Relaxed structures: Ta2NbC3

In Ta2NbC3, every Nb atom was replaced by Ti or Hf. Each began in the structure of Ta2NbC3, and the atoms and the lattice relaxed within its symmetry.

Ta2TiC3 (I4/mmm), relaxed in PBEsol (VASP):
{"group": "I4/mmm", "cell": {"a": 3.114, "c": 13.187}, "sites": [["C", "2b", 0, 0, 0.5], ["C", "4e", 0, 0, 0.1651], ["Ta", "4e", 0, 0, 0.3368], ["Ti", "2a", 0, 0, 0]]}

Ta2HfC3 (I4/mmm), held on the lattice of Ta2NbC3, relaxed in PBEsol (VASP):
{"group": "I4/mmm", "cell": {"a": 3.14, "c": 13.364}, "sites": [["C", "2b", 0, 0, 0.5], ["C", "4e", 0, 0, 0.1687], ["Hf", "2a", 0, 0, 0], ["Ta", "4e", 0, 0, 0.3338]]}
